Relaxed structures: AgAuCl4

Biaxial strain was applied to AgAuCl4 in the (001) plane. Positive strain is tensile. The atoms and the rest of the lattice relaxed, so that the only stress is the imposed one.

AgAuCl4 (C2/c), relaxed in r2SCAN+D3(BJ) (our DFT code):
{"group": "C2/c", "cell": {"a": 12.43, "b": 4.068, "c": 13.058, "beta": 118.09}, "sites": [["Ag", "4e", 0, 0.4889, 0.25], ["Au", "4a", 0, 0, 0], ["Cl", "8f", 0.1195, 0.0206, 0.4084], ["Cl", "8f", 0.1395, 0.3201, 0.6498]]}

AgAuCl4 (C2/c), relaxed in r2SCAN+D3(BJ)-ATM+SOC (our DFT code):
{"group": "C2/c", "cell": {"a": 12.506, "b": 4.081, "c": 13.069, "beta": 117.8}, "sites": [["Ag", "4e", 0, 0.4909, 0.25], ["Au", "4a", 0, 0, 0], ["Cl", "8f", 0.1186, 0.0238, 0.4081], ["Cl", "8f", 0.1381, 0.3175, 0.6494]]}

AgAuCl4 (C2/c), relaxed in HSE06+D3(BJ) (our DFT code):
{"group": "C2/c", "cell": {"a": 12.307, "b": 4.134, "c": 12.809, "beta": 117.67}, "sites": [["Ag", "4e", 0, 0.2593, 0.75], ["Au", "4d", 0.25, 0.25, 0.5], ["Cl", "8f", 0.0404, 0.2683, 0.4102], ["Cl", "8f", 0.2409, 0.0727, 0.8508]]}

AgAuCl4 (C2/c), relaxed in LDA (SIESTA):
{"group": "C2/c", "cell": {"a": 11.838, "b": 3.93, "c": 12.37, "beta": 115.85}, "sites": [["Ag", "4e", 0, 0.2634, 0.75], ["Au", "4d", 0.25, 0.25, 0.5], ["Cl", "8f", 0.0314, 0.2613, 0.4074], ["Cl", "8f", 0.2447, 0.1057, 0.8463]]}

AgAuCl4 (C2/c), -2% biaxial strain in the (001) plane, relaxed in r2SCAN+D3(BJ) (our DFT code):
{"group": "C2/c", "cell": {"a": 12.181, "b": 3.986, "c": 13.225, "beta": 116.89}, "sites": [["Ag", "4e", 0, 0.494, 0.25], ["Au", "4a", 0, 0, 0], ["Cl", "8f", 0.1209, 0.027, 0.4074], ["Cl", "8f", 0.1417, 0.3117, 0.6491]]}

AgAuCl4 (C2/c), -2% biaxial strain in the (001) plane, relaxed in rVV10 (our DFT code):
{"group": "C2/c", "cell": {"a": 12.051, "b": 4.065, "c": 13.037, "beta": 115.1}, "sites": [["Ag", "4e", 0, 0.2497, 0.75], ["Au", "4d", 0.25, 0.25, 0.5], ["Cl", "8f", 0.035, 0.2753, 0.408], ["Cl", "8f", 0.2467, 0.077, 0.8495]]}

AgAuCl4 (C2/c), -2% biaxial strain in the (001) plane, relaxed in r2SCAN+D3(BJ)-ATM+SOC (our DFT code):
{"group": "C2/c", "cell": {"a": 12.256, "b": 4.001, "c": 13.225, "beta": 116.61}, "sites": [["Ag", "4e", 0, 0.4953, 0.25], ["Au", "4a", 0, 0, 0], ["Cl", "8f", 0.1201, 0.0294, 0.4071], ["Cl", "8f", 0.1404, 0.3094, 0.6486]]}

AgAuCl4 (C2/c), -2% biaxial strain in the (001) plane, relaxed in HSE06+D3(BJ) (our DFT code):
{"group": "C2/c", "cell": {"a": 12.057, "b": 4.053, "c": 13.008, "beta": 116.76}, "sites": [["Ag", "4e", 0, 0.2547, 0.75], ["Au", "4d", 0.25, 0.25, 0.5], ["Cl", "8f", 0.0379, 0.2732, 0.409], ["Cl", "8f", 0.2441, 0.0659, 0.8518]]}

AgAuCl4 (C2/c), -1% biaxial strain in the (001) plane, relaxed in r2SCAN+D3(BJ) (our DFT code):
{"group": "C2/c", "cell": {"a": 12.303, "b": 4.027, "c": 13.143, "beta": 117.45}, "sites": [["Ag", "4e", 0, 0.4918, 0.25], ["Au", "4a", 0, 0, 0], ["Cl", "8f", 0.1201, 0.0239, 0.4078], ["Cl", "8f", 0.1407, 0.3158, 0.6494]]}

AgAuCl4 (C2/c), -1% biaxial strain in the (001) plane, relaxed in rVV10 (our DFT code):
{"group": "C2/c", "cell": {"a": 12.172, "b": 4.107, "c": 12.937, "beta": 115.66}, "sites": [["Ag", "4e", 0, 0.2532, 0.75], ["Au", "4d", 0.25, 0.25, 0.5], ["Cl", "8f", 0.0359, 0.2719, 0.4084], ["Cl", "8f", 0.2453, 0.0801, 0.8491]]}

AgAuCl4 (C2/c), -1% biaxial strain in the (001) plane, relaxed in r2SCAN+D3(BJ)-ATM+SOC (our DFT code):
{"group": "C2/c", "cell": {"a": 12.379, "b": 4.041, "c": 13.145, "beta": 117.18}, "sites": [["Ag", "4e", 0, 0.4933, 0.25], ["Au", "4a", 0, 0, 0], ["Cl", "8f", 0.1193, 0.0266, 0.4075], ["Cl", "8f", 0.1393, 0.3136, 0.6489]]}

AgAuCl4 (C2/c), -1% biaxial strain in the (001) plane, relaxed in HSE06+D3(BJ) (our DFT code):
{"group": "C2/c", "cell": {"a": 12.178, "b": 4.094, "c": 12.911, "beta": 117.21}, "sites": [["Ag", "4e", 0, 0.2571, 0.75], ["Au", "4d", 0.25, 0.25, 0.5], ["Cl", "8f", 0.0391, 0.2705, 0.4095], ["Cl", "8f", 0.2427, 0.0696, 0.8514]]}

AgAuCl4 (C2/c), +1% biaxial strain in the (001) plane, relaxed in r2SCAN+D3(BJ) (our DFT code):
{"group": "C2/c", "cell": {"a": 12.551, "b": 4.108, "c": 12.981, "beta": 118.75}, "sites": [["Ag", "4e", 0, 0.4866, 0.25], ["Au", "4a", 0, 0, 0], ["Cl", "8f", 0.119, 0.018, 0.4093], ["Cl", "8f", 0.1384, 0.3237, 0.6505]]}

AgAuCl4 (C2/c), +1% biaxial strain in the (001) plane, relaxed in rVV10 (our DFT code):
{"group": "C2/c", "cell": {"a": 12.418, "b": 4.19, "c": 12.722, "beta": 116.71}, "sites": [["Ag", "4e", 0, 0.2597, 0.75], ["Au", "4d", 0.25, 0.25, 0.5], ["Cl", "8f", 0.0382, 0.266, 0.41], ["Cl", "8f", 0.2419, 0.0857, 0.8479]]}

AgAuCl4 (C2/c), +1% biaxial strain in the (001) plane, relaxed in r2SCAN+D3(BJ)-ATM+SOC (our DFT code):
{"group": "C2/c", "cell": {"a": 12.628, "b": 4.123, "c": 12.992, "beta": 118.5}, "sites": [["Ag", "4e", 0, 0.4883, 0.25], ["Au", "4a", 0, 0, 0], ["Cl", "8f", 0.1181, 0.021, 0.409], ["Cl", "8f", 0.1369, 0.3214, 0.6501]]}

AgAuCl4 (C2/c), +1% biaxial strain in the (001) plane, relaxed in HSE06+D3(BJ) (our DFT code):
{"group": "C2/c", "cell": {"a": 12.423, "b": 4.177, "c": 12.695, "beta": 118.07}, "sites": [["Ag", "4e", 0, 0.2613, 0.75], ["Au", "4d", 0.25, 0.25, 0.5], ["Cl", "8f", 0.0417, 0.2663, 0.4112], ["Cl", "8f", 0.239, 0.0756, 0.8501]]}

AgAuCl4 (C2/c), +2% biaxial strain in the (001) plane, relaxed in r2SCAN+D3(BJ) (our DFT code):
{"group": "C2/c", "cell": {"a": 12.674, "b": 4.149, "c": 12.889, "beta": 119.37}, "sites": [["Ag", "4e", 0, 0.2659, 0.75], ["Au", "4d", 0.25, 0.25, 0.5], ["Cl", "8f", 0.0417, 0.2657, 0.4104], ["Cl", "8f", 0.2358, 0.0772, 0.8486]]}

AgAuCl4 (C2/c), +2% biaxial strain in the (001) plane, relaxed in rVV10 (our DFT code):
{"group": "C2/c", "cell": {"a": 12.541, "b": 4.231, "c": 12.606, "beta": 117.21}, "sites": [["Ag", "4e", 0, 0.2629, 0.75], ["Au", "4d", 0.25, 0.25, 0.5], ["Cl", "8f", 0.0395, 0.2637, 0.4112], ["Cl", "8f", 0.2397, 0.0881, 0.8469]]}

AgAuCl4 (C2/c), +2% biaxial strain in the (001) plane, relaxed in r2SCAN+D3(BJ)-ATM+SOC (our DFT code):
{"group": "C2/c", "cell": {"a": 12.751, "b": 4.164, "c": 12.917, "beta": 119.25}, "sites": [["Ag", "4e", 0, 0.4859, 0.25], ["Au", "4a", 0, 0, 0], ["Cl", "8f", 0.1178, 0.0188, 0.4102], ["Cl", "8f", 0.1356, 0.325, 0.651]]}

AgAuCl4 (C2/c), +2% biaxial strain in the (001) plane, relaxed in HSE06+D3(BJ) (our DFT code):
{"group": "C2/c", "cell": {"a": 12.546, "b": 4.219, "c": 12.575, "beta": 118.46}, "sites": [["Ag", "4e", 0, 0.2635, 0.75], ["Au", "4d", 0.25, 0.25, 0.5], ["Cl", "8f", 0.0431, 0.2647, 0.4125], ["Cl", "8f", 0.2367, 0.0783, 0.849]]}

AgAuCl4 (C2/c), +2% biaxial strain in the (001) plane, relaxed in LDA (SIESTA):
{"group": "C2/c", "cell": {"a": 12.072, "b": 4.006, "c": 12.176, "beta": 117.3}, "sites": [["Ag", "4e", 0, 0.2752, 0.75], ["Au", "4d", 0.25, 0.25, 0.5], ["Cl", "8f", 0.0333, 0.2521, 0.4092], ["Cl", "8f", 0.2412, 0.1097, 0.845]]}

AgAuCl4 (C2/c), +2% biaxial strain in the (001) plane, other dimensions held, relaxed in r2SCAN+D3(BJ) (our DFT code):
{"group": "C2/c", "cell": {"a": 12.678, "b": 4.149, "c": 13.124, "beta": 118.6}, "sites": [["Ag", "4e", 0, 0.499, 0.25], ["Au", "4a", 0, 0, 0], ["Cl", "8f", 0.1161, 0.0308, 0.4083], ["Cl", "8f", 0.1359, 0.3202, 0.6494]]}

AgAuCl4 (C2/c), +2% biaxial strain in the (001) plane, other dimensions held, relaxed in rVV10 (our DFT code):
{"group": "C2/c", "cell": {"a": 12.543, "b": 4.231, "c": 12.883, "beta": 116.66}, "sites": [["Ag", "4e", 0, 0.2484, 0.75], ["Au", "4d", 0.25, 0.25, 0.5], ["Cl", "8f", 0.0403, 0.2774, 0.4091], ["Cl", "8f", 0.2406, 0.0812, 0.8488]]}

AgAuCl4 (C2/c), +2% biaxial strain in the (001) plane, other dimensions held, relaxed in r2SCAN+D3(BJ)-ATM+SOC (our DFT code):
{"group": "C2/c", "cell": {"a": 12.756, "b": 4.164, "c": 13.131, "beta": 118.34}, "sites": [["Ag", "4e", 0, 0.4988, 0.75], ["Au", "4a", 0, 0, 0], ["Cl", "8f", 0.1151, 0.0343, 0.408], ["Cl", "8f", 0.1343, 0.3181, 0.649]]}

AgAuCl4 (C2/c), +2% biaxial strain in the (001) plane, other dimensions held, relaxed in HSE06+D3(BJ) (our DFT code):
{"group": "C2/c", "cell": {"a": 12.549, "b": 4.219, "c": 12.856, "beta": 118.09}, "sites": [["Ag", "4e", 0, 0.2507, 0.75], ["Au", "4d", 0.25, 0.25, 0.5], ["Cl", "8f", 0.0436, 0.2769, 0.4105], ["Cl", "8f", 0.2376, 0.0715, 0.851]]}
